Cu2TlAlS3Se (P1)

Cu2TlAlS3Se was built from Cu2InAlS3Se (P1) by replacing In by Tl.

r2SCAN: meta-GGA DFT (our DFT code), gave the structure
HSE06: hybrid DFT (our DFT code), relaxed for itself
PBEsol: plane-wave DFT (our DFT code), relaxed for itself

Computing times, on virtual CPUs of a shared AMD EPYC server
Method | k-points | One run
r2SCAN (our DFT code) | 5×5×5 | 2.9 min on 1 CPU
r2SCAN (GPAW) | 5×5×5 | not given
PBEsol (our DFT code) | 5×5×5 | 95 s on 1 CPU
r2SCAN+D3(BJ)+SOC (our DFT code) | 5×5×5 | 3 min on 4 CPUs
HSE06 (our DFT code) | 3×3×3 | 1.8 min on 1 CPU
PBEsol0+SOC (our DFT code) | 3×3×3 | 4.1 min on 8 CPUs
One run is the wall time to compute the 8-atom cell from scratch, at fixed geometry with those k-points, plus any analysis of its bands, orbitals and charges, which differs between methods. Semilocal runs correct the energies, forces and stresses of HSE06 (our DFT code) and PBEsol0+SOC (our DFT code) for a coarse k-mesh, and a single run's time leaves them out.

Spin-orbit coupling is left out of the properties listed below, though the crystal holds Tl. The formation energy's elemental references include the S8 molecule. The HSE06 k-mesh is coarse, which can put its gap about 0.05 eV off.

data_Cu2TlAlS3Se
_symmetry_space_group_name_H-M 'P1'
_symmetry_Int_Tables_number 1
_cell_length_a 5.519
_cell_length_b 5.521
_cell_length_c 6.742
_cell_angle_alpha 114.08
_cell_angle_beta 113.7
_cell_angle_gamma 90.31
loop_
_atom_site_label
_atom_site_fract_x
_atom_site_fract_y
_atom_site_fract_z
Al1 0.4816 0.5229 0.006
S1 0.3374 0.858 0.2392
S2 0.6034 0.6713 0.7822
S3 0.1524 0.1395 0.7824
Cu1 0.999 0.9976 0
Cu2 0.2662 0.7915 0.5286
Se1 0.8826 0.4102 0.2406
Tl1 0.7394 0.2651 0.5127

Property | r2SCAN | HSE06 | PBEsol
Band gap (eV) | 0.28 | 1.18 | 0.08
Formation energy (eV/atom) | −0.614 | −0.620 | −0.498
Volume per atom (Å³) | 21.02 | 21.25 | 20.59
Bulk modulus (GPa) | n/a | n/a | 73
Harmonic-mean electron mass (m_e) | n/a | 0.172 | n/a
Harmonic-mean hole mass (m_e) | n/a | 0.39 | n/a

The r2SCAN gap is so narrow that the bands may be crossed or inverted. The hybrid PBEsol0+SOC in our DFT code disagrees on the band gap, giving 1.90 eV. TM in the program VASP has no result, as its relaxation didn't settle in 14 steps.

At 0 K, r2SCAN finds no imaginary vibration at the zone centre.